Magnetic moments of ErMn2C2 (C2/c)

The starting structure is that of DyNi2B2 (C2/c), with Dy replaced by Er, Ni replaced by Mn, and B replaced by C.

VASP relaxed the atoms and the lattice in PBE, with PBE PAW potentials (C, Mn_pv, Er_3), a 520 eV cutoff, Gaussian smearing of 0.1 eV and 7×7×5 k-points along the computed cell's own vectors. The spins are collinear and spin–orbit coupling is left out, so no moment has an orbital part. An atom's moment is the part within a sphere round it, so the atoms' moments needn't add up to the cell's. In a test, such moments on V to Ni lay typically 0.2 to 0.4 μB from measured ordered moments. In a test, a search of spin orders like the one below ended with antiparallel spins for three in four known antiferromagnets, and with parallel ones for seven in eight ferromagnets.

Computing times, on virtual CPUs of a shared Intel Xeon server
Method | k-points | Work | Runs | Total CPU time
PBE (VASP) | 7×7×5 | 1 cell of 10 atoms, relaxed | 7 | 5 h
A total includes any relaxation, mostly from another method's geometry, and further runs for band edges, spin states, other properties or references, whose cells and meshes can differ.

A machine-learned potential finds that the relaxed structure, once disturbed, distorts and gains about 39 meV per atom or more. The 4f electrons of Er are frozen in the core, as in Er³⁺, so no computed moment includes theirs. By Hund's rules the free ion has 9 μB, from spin and orbit together, and a crystal's field can lower that. The PBE formation energy is against the pure elements, each relaxed by the same method, and has no fitted corrections. In a test on known compounds, such values lay typically 0.05 eV per atom from measured enthalpies, and over 0.18 in one case of ten. It doesn't show whether the crystal is stable against other compounds.

The crystal is monoclinic, C2/c (No. 15), with a = 7.858 Å, b = 5.393 Å, c = 6.450 Å, β = 123.0°. These and the sites are of the conventional cell, and the computed one has 10 atoms.

Element | Site | Position | Spin moment in PBE, without the 4f electrons of Er (μB)
C | 8f | 0.1649, 0.2984, 0.0301 | −0.05
Mn | 8f | 0.3714, 0.0793, 0.2946 | 1.59
Er | 4e | 0, 0.0830, 1/4 | −0.08

Property | Method and value
Net spin moment of the 10-atom cell, without the 4f electrons of Er | PBE gives 6.06 μB
Formation energy | PBE gives −0.065 eV/atom
Volume | PBE gives 11.47 Å³ per atom

In PBE the state given has parallel spins, and no gap or one of under 0.1 eV. Its spins started with sizes of 4 μB on Mn. The crystal was first relaxed from a start with parallel spins, and two other patterns of signs were then tried at that geometry. The first state is the one given. The nearest other had antiparallel spins that cancel, and lay 32 meV per atom of Mn above it. An order that wasn't tried may lie lower. The relaxation kept the symmetry of the atoms and their starting spins. Any distortions of under 0.02 Å were then averaged out.